Relaxed structures: MoReS4

In MoReS4, every Mo atom was replaced by Ti or W. Each began in the structure of MoReS4, and the atoms and the lattice relaxed within its symmetry.

TiReS4 (P-3m1), spin-polarized, unstable to distortion according to a learned potential, relaxed in r2SCAN+D3(BJ) (VASP):
{"group": "P-3m1", "cell": {"a": 3.29, "c": 23.71}, "sites": [["Re", "2d", "1/3", "2/3", 0.6249], ["S", "2d", "1/3", "2/3", 0.3135], ["S", "2d", "1/3", "2/3", 0.4362], ["S", "2d", "1/3", "2/3", 0.8096], ["S", "2d", "1/3", "2/3", 0.9363], ["Ti", "2d", "1/3", "2/3", 0.1263]]}

WReS4 (P-3m1), unstable to distortion according to a learned potential, relaxed in r2SCAN+D3(BJ) (VASP):
{"group": "P-3m1", "cell": {"a": 3.187, "c": 24.332}, "sites": [["Re", "2d", "1/3", "2/3", 0.6221], ["S", "2d", "1/3", "2/3", 0.3161], ["S", "2d", "1/3", "2/3", 0.441], ["S", "2d", "1/3", "2/3", 0.809], ["S", "2d", "1/3", "2/3", 0.9369], ["W", "2d", "1/3", "2/3", 0.127]]}

WReS4 (P-3m1), unstable to distortion according to a learned potential, relaxed in rev-vdW-DF2 (VASP):
{"group": "P-3m1", "cell": {"a": 3.175, "c": 24.416}, "sites": [["Re", "2d", "1/3", "2/3", 0.6226], ["S", "2d", "1/3", "2/3", 0.3145], ["S", "2d", "1/3", "2/3", 0.442], ["S", "2d", "1/3", "2/3", 0.8086], ["S", "2d", "1/3", "2/3", 0.9378], ["W", "2d", "1/3", "2/3", 0.1268]]}
